Relaxed structures: MoMnAs

A uniaxial stress strained MoMnAs along [100]. Positive strain is tensile. The atoms and the rest of the lattice relaxed, so that the only stress is the imposed one.

MoMnAs (P4/nmm), spin-polarized, relaxed in PBEsol (GPAW):
{"group": "P4/nmm", "origin": 2, "cell": {"a": 3.772, "c": 6.336}, "sites": [["As", "2c", 0.25, 0.25, 0.2947], ["Mn", "2c", 0.25, 0.25, 0.6814], ["Mo", "2a", 0.25, 0.75, 0]]}

MoMnAs (P4/nmm), -3% uniaxial strain along [100], spin-polarized, relaxed in PBEsol (GPAW):
{"group": "Pmmn", "origin": 2, "cell": {"a": 3.658, "b": 3.859, "c": 6.358}, "sites": [["As", "2b", 0.25, 0.75, 0.7042], ["Mn", "2b", 0.25, 0.75, 0.319], ["Mo", "2a", 0.25, 0.25, 0.9987]]}

MoMnAs (P4/nmm), -1.5% uniaxial strain along [100], spin-polarized, relaxed in PBEsol (GPAW):
{"group": "Pmmn", "origin": 2, "cell": {"a": 3.715, "b": 3.817, "c": 6.344}, "sites": [["As", "2b", 0.25, 0.75, 0.7049], ["Mn", "2b", 0.25, 0.75, 0.3188], ["Mo", "2a", 0.25, 0.25, 0.9993]]}

MoMnAs (P4/nmm), +1.5% uniaxial strain along [100], spin-polarized, relaxed in PBEsol (GPAW):
{"group": "Pmmn", "origin": 2, "cell": {"a": 3.725, "b": 3.828, "c": 6.333}, "sites": [["As", "2b", 0.25, 0.75, 0.7056], ["Mn", "2b", 0.25, 0.75, 0.3187], ["Mo", "2a", 0.25, 0.25, 0.9993]]}

MoMnAs (P4/nmm), +3% uniaxial strain along [100], spin-polarized, relaxed in PBEsol (GPAW):
{"group": "Pmmn", "origin": 2, "cell": {"a": 3.676, "b": 3.885, "c": 6.336}, "sites": [["As", "2b", 0.25, 0.75, 0.7055], ["Mn", "2b", 0.25, 0.75, 0.3189], ["Mo", "2a", 0.25, 0.25, 0.9985]]}

MoMnAs (P4/nmm), +3% uniaxial strain along [100], other dimensions held, spin-polarized, relaxed in PBEsol (GPAW):
{"group": "Pmmn", "origin": 2, "cell": {"a": 3.772, "b": 3.885, "c": 6.336}, "sites": [["As", "2b", 0.25, 0.75, 0.7091], ["Mn", "2b", 0.25, 0.75, 0.3179], ["Mo", "2a", 0.25, 0.25, 0.9991]]}
